Relaxed structures: Ca3Al2As4

In Ca3Al2As4, one Al atom in 8 was replaced by Ga, In or Sn. All runs used one cell of 36 atoms, in which the atoms and the lattice relaxed.

Ca3Al2As4 (C2/c), relaxed in r2SCAN:
{"group": "C2/c", "cell": {"a": 12.986, "b": 10.108, "c": 6.636, "beta": 90.8}, "sites": [["Al", "8f", 0.2038, 0.1243, 0.5892], ["As", "8f", 0.1115, 0.3294, 0.4762], ["As", "8f", 0.1546, 0.088, 0.9383], ["Ca", "4e", 0, 0.0989, 0.25], ["Ca", "8f", 0.1213, 0.372, 0.9754]]}

Ca3Al2As4 (C2/c), relaxed in PBEsol:
{"group": "C2/c", "cell": {"a": 12.901, "b": 10.059, "c": 6.551, "beta": 91.3}, "sites": [["Al", "8f", 0.2042, 0.1248, 0.5888], ["As", "8f", 0.1096, 0.3302, 0.475], ["As", "8f", 0.154, 0.0899, 0.9414], ["Ca", "4e", 0, 0.0986, 0.25], ["Ca", "8f", 0.1215, 0.3729, 0.975]]}

Ca3Al2As4 (C2/c), relaxed in r2SCAN0:
{"group": "C2/c", "cell": {"a": 12.968, "b": 10.094, "c": 6.625, "beta": 90.71}, "sites": [["Al", "8f", 0.2038, 0.124, 0.5889], ["As", "8f", 0.1121, 0.3291, 0.4768], ["As", "8f", 0.1547, 0.0873, 0.9373], ["Ca", "4e", 0, 0.0992, 0.25], ["Ca", "8f", 0.1213, 0.3717, 0.9744]]}

Ga substituting for Al in Ca3Al2As4 (C2/c), 1 in 8, relaxed in r2SCAN:
36
Lattice="0.0031 -10.1135 0.0066 -6.3963 5.0629 -6.6333 6.5906 -5.0544 -6.6336" pbc="T T T"
Ca 0.186 -9.098 -11.596
Al -2.491 -1.249 -10.54
As 2.141 -11.017 -10.369
As 1.596 -6.777 -10.107
Ca 1.725 -3.768 -10.088
Ca -1.433 -6.343 -9.784
As -1.304 -3.325 -9.791
As -1.862 0.898 -9.541
Ga 2.775 -8.879 -9.339
Ca 0.123 -0.993 -8.288
Al 3.958 -3.799 -7.222
Al -2.539 1.264 -7.226
As 2.118 -9.224 -7.012
As -4.379 -4.159 -7.039
Ca 1.681 -6.351 -6.807
As 1.55 -3.334 -6.79
Ca -4.816 -1.289 -6.797
As -4.942 1.731 -6.788
As 5.145 -11.833 -6.476
Ca 5.019 -8.814 -6.475
As -1.348 -6.773 -6.474
Ca -1.477 -3.753 -6.465
As 4.581 -5.944 -6.222
As -1.915 -0.881 -6.225
Al 2.743 -11.377 -6.036
Al -3.752 -6.305 -6.046
Ca 0.064 -9.1 -4.964
Al -2.589 -1.247 -3.909
As 2.056 -11 -3.726
As 1.5 -6.779 -3.468
Ca 1.631 -3.764 -3.475
Ca -1.542 -6.336 -3.151
As -1.4 -3.32 -3.168
As -1.962 0.897 -2.904
Al 2.688 -8.855 -2.723
Ca 0.023 -0.998 -1.656

Ga substituting for Al in Ca3Al2As4 (C2/c), 1 in 8, relaxed in PBEsol:
36
Lattice="0.0037 -10.0627 0.0055 -6.3273 5.0373 -6.5195 6.5775 -5.0302 -6.5768" pbc="T T T"
Ca 0.234 -9.058 -11.449
Al -2.435 -1.25 -10.391
As 2.166 -10.978 -10.225
As 1.606 -6.739 -9.994
Ca 1.76 -3.76 -9.969
Ca -1.383 -6.302 -9.65
As -1.229 -3.317 -9.649
As -1.803 0.912 -9.431
Ga 2.803 -8.827 -9.23
Ca 0.159 -0.984 -8.18
Al 3.958 -3.776 -7.144
Al -2.497 1.264 -7.12
As 2.132 -9.16 -6.907
As -4.327 -4.118 -6.91
Ca 1.702 -6.311 -6.726
As 1.546 -3.326 -6.718
Ca -4.754 -1.272 -6.691
As -4.904 1.716 -6.685
As 5.165 -11.768 -6.407
Ca 5.016 -8.781 -6.413
As -1.287 -6.731 -6.376
Ca -1.441 -3.744 -6.376
As 4.586 -5.935 -6.182
As -1.87 -0.897 -6.158
Al 2.759 -11.328 -5.973
Al -3.696 -6.277 -5.955
Ca 0.084 -9.06 -4.903
Al -2.562 -1.249 -3.845
As 2.052 -10.965 -3.667
As 1.481 -6.738 -3.442
Ca 1.637 -3.756 -3.44
Ca -1.52 -6.295 -3.103
As -1.356 -3.312 -3.108
As -1.93 0.911 -2.879
Al 2.689 -8.805 -2.703
Ca 0.03 -0.988 -1.635

Ga substituting for Al in Ca3Al2As4 (C2/c), 1 in 8, relaxed in r2SCAN0:
36
Lattice="0.003 -10.0981 0.0063 -6.3943 5.0549 -6.6289 6.5768 -5.0469 -6.6183" pbc="T T T"
Ca 0.174 -9.084 -11.58
Al -2.496 -1.245 -10.525
As 2.134 -10.991 -10.356
As 1.594 -6.771 -10.088
Ca 1.714 -3.759 -10.08
Ca -1.439 -6.337 -9.765
As -1.318 -3.317 -9.781
As -1.872 0.89 -9.523
Ga 2.764 -8.865 -9.326
Ca 0.115 -0.993 -8.275
Al 3.947 -3.795 -7.207
Al -2.542 1.26 -7.216
As 2.112 -9.215 -7.008
As -4.377 -4.159 -7.039
Ca 1.673 -6.344 -6.8
As 1.55 -3.325 -6.776
Ca -4.816 -1.29 -6.797
As -4.935 1.732 -6.778
As 5.125 -11.819 -6.466
Ca 5.007 -8.798 -6.453
As -1.36 -6.766 -6.468
Ca -1.481 -3.745 -6.451
As 4.567 -5.928 -6.203
As -1.921 -0.874 -6.211
Al 2.734 -11.356 -6.027
Al -3.754 -6.293 -6.041
Ca 0.061 -9.086 -4.958
Al -2.589 -1.244 -3.904
As 2.054 -10.978 -3.725
As 1.503 -6.772 -3.459
Ca 1.626 -3.756 -3.475
As -1.41 -3.313 -3.167
Ca -1.542 -6.331 -3.142
As -1.965 0.889 -2.896
Al 2.682 -8.844 -2.718
Ca 0.022 -0.998 -1.654

Ga substituting for Al in Ca3Al2As4 (C2/c), 1 in 8, relaxed in HSE06:
36
Lattice="0.0032 -10.1329 0.0068 -6.4051 5.0729 -6.6335 6.604 -5.0641 -6.6378" pbc="T T T"
Ca 0.187 -9.115 -11.603
Al -2.493 -1.249 -10.541
As 2.148 -11.035 -10.375
As 1.604 -6.791 -10.112
Ca 1.734 -3.776 -10.096
Ca -1.435 -6.354 -9.782
As -1.305 -3.328 -9.796
As -1.862 0.899 -9.542
Ga 2.785 -8.894 -9.344
Ca 0.127 -0.996 -8.29
Al 3.964 -3.808 -7.224
Al -2.542 1.265 -7.226
As 2.126 -9.242 -7.013
As -4.383 -4.168 -7.043
Ca 1.688 -6.361 -6.81
As 1.557 -3.337 -6.79
Ca -4.819 -1.289 -6.802
As -4.946 1.738 -6.786
As 5.153 -11.86 -6.483
Ca 5.029 -8.832 -6.469
As -1.351 -6.789 -6.477
Ca -1.48 -3.761 -6.463
As 4.589 -5.954 -6.224
As -1.918 -0.881 -6.226
Al 2.752 -11.397 -6.039
Al -3.756 -6.314 -6.049
Ca 0.065 -9.118 -4.965
Al -2.593 -1.248 -3.909
As 2.063 -11.021 -3.728
As 1.506 -6.795 -3.467
Ca 1.639 -3.773 -3.48
As -1.402 -3.323 -3.172
Ca -1.545 -6.348 -3.15
As -1.965 0.897 -2.902
Al 2.696 -8.874 -2.727
Ca 0.023 -1.002 -1.657

In substituting for Al in Ca3Al2As4 (C2/c), 1 in 8, relaxed in r2SCAN:
36
Lattice="0.0034 -10.1515 0.028 -6.4015 5.0959 -6.6787 6.6135 -5.0597 -6.6752" pbc="T T T"
Ca 0.181 -9.108 -11.687
Al -2.473 -1.229 -10.602
As 2.1 -11.117 -10.482
As 1.578 -6.684 -10.265
Ca 1.736 -3.772 -10.109
Ca -1.423 -6.343 -9.818
As -1.299 -3.309 -9.839
As -1.82 0.92 -9.603
In 2.792 -8.868 -9.374
Ca 0.158 -0.973 -8.332
Al 3.964 -3.808 -7.268
Al -2.53 1.281 -7.29
As -4.378 -4.164 -7.075
As 2.129 -9.247 -6.902
As -4.942 1.742 -6.88
Ca 1.675 -6.365 -6.764
As 1.562 -3.336 -6.826
Ca -4.825 -1.279 -6.839
As 5.148 -11.873 -6.514
As -1.349 -6.791 -6.491
Ca -1.469 -3.745 -6.504
Ca 5.056 -8.842 -6.419
As 4.583 -5.963 -6.261
As -1.911 -0.861 -6.287
Al -3.763 -6.33 -6.102
Al 2.757 -11.43 -6.012
Ca 0.045 -9.141 -4.94
Al -2.58 -1.215 -3.972
As 2.076 -11.04 -3.7
As 1.515 -6.794 -3.467
Ca 1.673 -3.768 -3.47
As -1.299 -3.283 -3.282
Ca -1.544 -6.353 -3.201
As -1.96 0.906 -2.904
Al 2.698 -8.88 -2.718
Ca 0.018 -1.015 -1.669

In substituting for Al in Ca3Al2As4 (C2/c), 1 in 8, relaxed in PBEsol:
36
Lattice="0.0066 -10.0995 0.0276 -6.3322 5.0719 -6.5601 6.6019 -5.0359 -6.614" pbc="T T T"
Ca 0.234 -9.062 -11.53
Al -2.415 -1.23 -10.445
As 2.123 -11.074 -10.334
As 1.59 -6.649 -10.141
Ca 1.774 -3.763 -9.99
Ca -1.373 -6.299 -9.675
As -1.22 -3.298 -9.687
As -1.759 0.934 -9.485
In 2.821 -8.82 -9.249
Ca 0.201 -0.96 -8.216
Al 3.965 -3.786 -7.181
Al -2.489 1.282 -7.177
As -4.323 -4.119 -6.941
As 2.155 -9.181 -6.778
As -4.9 1.728 -6.761
Ca 1.698 -6.328 -6.702
As 1.56 -3.329 -6.746
Ca -4.76 -1.261 -6.737
As 5.173 -11.806 -6.443
Ca 5.06 -8.807 -6.365
As -1.285 -6.747 -6.389
Ca -1.431 -3.734 -6.413
As 4.588 -5.955 -6.217
As -1.866 -0.877 -6.216
Al -3.701 -6.295 -6.008
Al 2.78 -11.384 -5.942
Ca 0.062 -9.096 -4.872
Al -2.552 -1.218 -3.903
As 2.072 -11.002 -3.637
As 1.498 -6.751 -3.438
Ca 1.682 -3.761 -3.444
As -1.257 -3.275 -3.212
Ca -1.525 -6.308 -3.146
As -1.931 0.921 -2.873
Al 2.701 -8.827 -2.699
Ca 0.025 -1.004 -1.643

In substituting for Al in Ca3Al2As4 (C2/c), 1 in 8, relaxed in r2SCAN0:
36
Lattice="0.0024 -10.1366 0.0251 -6.3995 5.0859 -6.6707 6.5992 -5.0534 -6.6582" pbc="T T T"
Ca 0.167 -9.096 -11.668
Al -2.48 -1.228 -10.583
As 2.093 -11.093 -10.465
As 1.575 -6.681 -10.238
Ca 1.725 -3.765 -10.108
Ca -1.43 -6.339 -9.796
As -1.314 -3.304 -9.826
As -1.832 0.909 -9.58
In 2.778 -8.858 -9.361
Ca 0.149 -0.978 -8.316
Al 3.952 -3.805 -7.251
Al -2.533 1.274 -7.275
As -4.376 -4.167 -7.072
As 2.121 -9.24 -6.902
As -4.933 1.741 -6.864
Ca 1.665 -6.358 -6.761
As 1.562 -3.328 -6.808
Ca -4.825 -1.283 -6.837
As 5.126 -11.86 -6.505
As -1.362 -6.787 -6.486
Ca -1.473 -3.739 -6.488
Ca 5.042 -8.827 -6.406
As -1.918 -0.857 -6.27
As 4.567 -5.948 -6.241
Al -3.765 -6.321 -6.096
Al 2.747 -11.41 -6.004
Ca 0.043 -9.129 -4.934
Al -2.58 -1.214 -3.963
As 2.074 -11.018 -3.699
As 1.518 -6.789 -3.458
Ca 1.666 -3.76 -3.469
As -1.312 -3.277 -3.271
Ca -1.544 -6.35 -3.189
As -1.964 0.896 -2.897
Al 2.692 -8.87 -2.715
Ca 0.018 -1.015 -1.665

In substituting for Al in Ca3Al2As4 (C2/c), 1 in 8, relaxed in HSE06:
36
Lattice="0.0042 -10.1694 0.0274 -6.4099 5.105 -6.6774 6.6263 -5.0695 -6.6785" pbc="T T T"
Ca 0.183 -9.123 -11.692
Al -2.475 -1.229 -10.601
As 2.107 -11.132 -10.487
As 1.586 -6.701 -10.267
Ca 1.747 -3.78 -10.12
Ca -1.424 -6.353 -9.814
As -1.3 -3.311 -9.841
As -1.821 0.919 -9.601
In 2.801 -8.885 -9.376
Ca 0.163 -0.976 -8.332
Al 3.97 -3.818 -7.269
Al -2.534 1.281 -7.288
As -4.381 -4.173 -7.079
As 2.14 -9.263 -6.903
As -4.944 1.749 -6.874
Ca 1.68 -6.375 -6.769
As 1.57 -3.339 -6.825
Ca -4.827 -1.28 -6.844
As 5.156 -11.898 -6.522
As -1.352 -6.807 -6.495
Ca -1.472 -3.753 -6.502
Ca 5.066 -8.86 -6.416
As 4.589 -5.973 -6.262
As -1.914 -0.862 -6.287
Al -3.765 -6.338 -6.105
Al 2.767 -11.449 -6.015
Ca 0.047 -9.159 -4.941
Al -2.584 -1.217 -3.97
As 2.083 -11.059 -3.703
As 1.522 -6.81 -3.467
Ca 1.679 -3.777 -3.474
As -1.304 -3.285 -3.282
Ca -1.548 -6.365 -3.199
As -1.964 0.905 -2.902
Al 2.706 -8.898 -2.723
Ca 0.019 -1.019 -1.669

Sn substituting for Al in Ca3Al2As4 (C2/c), 1 in 8, relaxed in r2SCAN:
36
Lattice="0.0069 -10.1976 0.0546 -6.3968 5.1383 -6.693 6.6232 -5.0676 -6.6771" pbc="T T T"
Ca 0.197 -9.122 -11.681
Al -2.458 -1.199 -10.603
As 2.116 -11.176 -10.47
As 1.554 -6.623 -10.337
Ca 1.74 -3.764 -10.098
Ca -1.398 -6.34 -9.823
As -1.291 -3.284 -9.837
As -1.79 0.952 -9.615
Sn 2.787 -8.867 -9.38
Ca 0.159 -0.972 -8.331
Al 3.971 -3.824 -7.267
Al -2.519 1.313 -7.307
As -4.371 -4.164 -7.065
As 2.148 -9.307 -6.863
As -4.934 1.781 -6.925
As 1.567 -3.352 -6.824
Ca -4.83 -1.255 -6.828
Ca 1.676 -6.386 -6.703
As 5.154 -11.928 -6.49
As -1.338 -6.804 -6.471
Ca -1.463 -3.737 -6.501
Ca 5.09 -8.879 -6.329
As 4.588 -5.988 -6.259
As -1.912 -0.836 -6.306
Al -3.752 -6.341 -6.105
Al 2.768 -11.501 -5.98
Ca 0.044 -9.181 -4.913
Al -2.583 -1.18 -3.995
As 2.089 -11.074 -3.674
As 1.525 -6.818 -3.453
Ca 1.697 -3.768 -3.453
As -1.278 -3.266 -3.33
Ca -1.518 -6.383 -3.186
As -1.953 0.924 -2.902
Al 2.704 -8.91 -2.695
Ca 0.013 -1.024 -1.679

Sn substituting for Al in Ca3Al2As4 (C2/c), 1 in 8, relaxed in PBEsol:
36
Lattice="0.0071 -10.1433 0.0517 -6.3285 5.11 -6.5602 6.6189 -5.0423 -6.6101" pbc="T T T"
Ca 0.25 -9.079 -11.51
Al -2.399 -1.204 -10.43
As 2.139 -11.126 -10.307
As 1.574 -6.602 -10.184
Ca 1.785 -3.758 -9.975
Ca -1.351 -6.298 -9.661
As -1.208 -3.278 -9.672
As -1.729 0.962 -9.481
Sn 2.827 -8.819 -9.241
Ca 0.204 -0.963 -8.202
Al 3.977 -3.802 -7.173
Al -2.478 1.311 -7.18
As -4.316 -4.118 -6.918
As -4.892 1.763 -6.782
As 2.175 -9.24 -6.733
As 1.569 -3.347 -6.74
Ca -4.766 -1.241 -6.722
Ca 1.702 -6.348 -6.643
As 5.183 -11.859 -6.413
As -1.277 -6.758 -6.361
Ca -1.422 -3.728 -6.403
Ca 5.1 -8.842 -6.275
As 4.595 -5.981 -6.214
As -1.869 -0.857 -6.224
Al -3.692 -6.303 -5.999
Al 2.793 -11.454 -5.908
Ca 0.057 -9.13 -4.842
Al -2.554 -1.187 -3.914
As 2.082 -11.031 -3.611
As 1.509 -6.773 -3.422
Ca 1.71 -3.761 -3.431
As -1.23 -3.256 -3.245
Ca -1.499 -6.334 -3.126
As -1.925 0.939 -2.867
Al 2.71 -8.853 -2.677
Ca 0.023 -1.01 -1.648

Sn substituting for Al in Ca3Al2As4 (C2/c), 1 in 8, relaxed in HSE06:
36
Lattice="0.0113 -10.2233 0.0545 -6.4085 5.154 -6.693 6.6349 -5.0833 -6.6769" pbc="T T T"
Ca 0.198 -9.145 -11.684
Al -2.462 -1.2 -10.598
As 2.129 -11.202 -10.475
As 1.559 -6.642 -10.343
Ca 1.748 -3.775 -10.104
Ca -1.398 -6.353 -9.823
As -1.295 -3.286 -9.833
As -1.791 0.952 -9.61
Sn 2.787 -8.892 -9.386
Ca 0.163 -0.976 -8.329
Al 3.976 -3.839 -7.262
Al -2.524 1.315 -7.305
As -4.375 -4.173 -7.068
As 2.172 -9.329 -6.866
As -4.938 1.796 -6.933
As 1.573 -3.357 -6.816
Ca -4.834 -1.253 -6.832
Ca 1.682 -6.399 -6.701
As 5.165 -11.968 -6.488
As -1.338 -6.824 -6.476
Ca -1.469 -3.747 -6.499
Ca 5.108 -8.906 -6.324
As 4.594 -6.005 -6.256
As -1.917 -0.836 -6.302
Al -3.752 -6.351 -6.114
Al 2.782 -11.529 -5.982
Ca 0.049 -9.204 -4.916
Al -2.593 -1.182 -3.99
As 2.096 -11.1 -3.678
As 1.532 -6.839 -3.452
Ca 1.705 -3.778 -3.457
As -1.297 -3.277 -3.317
Ca -1.52 -6.403 -3.181
As -1.956 0.922 -2.897
Al 2.712 -8.934 -2.699
Ca 0.012 -1.027 -1.678
